Orthorhombic AlAg3Cu4 from first principles

This crystal was derived from NiAg3Cu4 (Pmm2; itself made from Cu by substitution) by replacing Ni by Al.

The geometry is from PBEsol (VASP, 500 eV cutoff) under symmetry constraints. Values from the machine-learned potential PET-OMat-S follow a separate relaxation.

Computing times, on virtual CPUs of a shared Intel Xeon server
Method | k-points | One run
PBEsol (VASP) | 10×10×5 | 2.3 min on 2 CPUs
r2SCAN (VASP) | 10×10×5 | 4.5 min on 4 CPUs
PET-OMat-S | n/a | under 1 s on 1 CPU
One run is the wall time to compute the 8-atom cell from scratch, at fixed geometry with those k-points, plus any analysis of its bands, orbitals and charges, which differs between methods.

The density of states is a broadened average over interpolated bands, and can be 20% or more from the value at the Fermi level itself.

Property | PBEsol | PET-OMat-S
Formation energy (eV/atom) | 0.004 | 0.015
Volume per atom (Å³) | 13.79 | 14.44
Bulk modulus (GPa) | n/a | 113
Density of states at E_F (states/eV per atom) | 0.28 | n/a

It has no band gap in PBEsol.

At 0 K, PET-OMat-S finds no imaginary vibration in a supercell of 32 atoms.

The crystal is orthorhombic (Pmm2). Its primitive cell in POSCAR format:
AlAg3Cu4
1.0
3.8478 0 0
0 3.7569 0
0 0 7.6307
Al Cu Ag
1 4 3
Direct
0 0.5 0.7617
0 0 0.0015
0.5 0.5 0.0045
0 0 0.4985
0.5 0 0.2365
0.5 0 0.7611
0.5 0.5 0.4958
0 0.5 0.2403